Trigonal CsRbSnCl6 from first principles

CsRbSnCl6 was modelled from K2TiCl6 (Fm-3m) by replacing K by Rb, then replacing Ti by Sn, then making a 2 + 2 superlattice of Rb and Cs (111) planes.

How was it computed?
Quantum ESPRESSO relaxed the cell in PBEsol, with GBRV 1.5 ultrasoft PBEsol pseudopotentials, cutoffs of 60 Ry for the orbitals and 480 Ry for the density, and Gaussian smearing of 0.02 eV. That geometry also served for the hybrid HSE03 (VASP) and LDA (VASP). A copy was also relaxed with the machine-learned potential PET-OMat-S.

Computing times, on virtual CPUs of a shared server
Method | k-points | One run
PBEsol (Quantum ESPRESSO) | 4×4×4 | 2.9 min on 16 CPUs
LDA (VASP) | 4×4×4 | not given
HSE03 (VASP) | 2×2×2 | not given
PET-OMat-S | n/a | under 1 s on 1 CPU
One run is the wall time to compute the 18-atom cell from scratch, at fixed geometry with those k-points, plus any analysis of its bands, orbitals and charges, which differs between methods.

Where are the atoms?
Trigonal, R-3m (No. 166, hexagonal axes), with a = 7.231 Å, c = 35.370 Å
Cl 18h (0.0155, 0.5078, 0.1263), 18h (0.3208, 0.1604, 0.0396)
Cs 6c (0, 0, 0.1249)
Rb 6c (0, 0, 0.3748)
Sn 3a (0, 0, 0), 3b (0, 0, 1/2)

Sn has 6 Cl at 2.45 Å.

What is known of its stability?
At 0 K, PET-OMat-S finds a vibration that is very soft or unstable.

What does the calculation predict?
Band gap (eV): PBEsol gives 2.50, HSE03 gives 3.63, LDA gives 2.39
Formation energy (eV/atom): PBEsol gives −1.585, PET-OMat-S gives −1.697
Volume per atom (Å³): PBEsol gives 29.66, PET-OMat-S gives 33.17
Bulk modulus (GPa): PET-OMat-S gives 9
Harmonic-mean electron mass (m_e): LDA gives 0.482

In PBEsol the gap is direct in this ordered cell; the valence edge is mainly Cl p; the conduction edge is mainly Cl p and Sn s. Local-orbital PBE in the program SIESTA disagrees on the harmonic-mean electron mass, giving 0.611 m_e.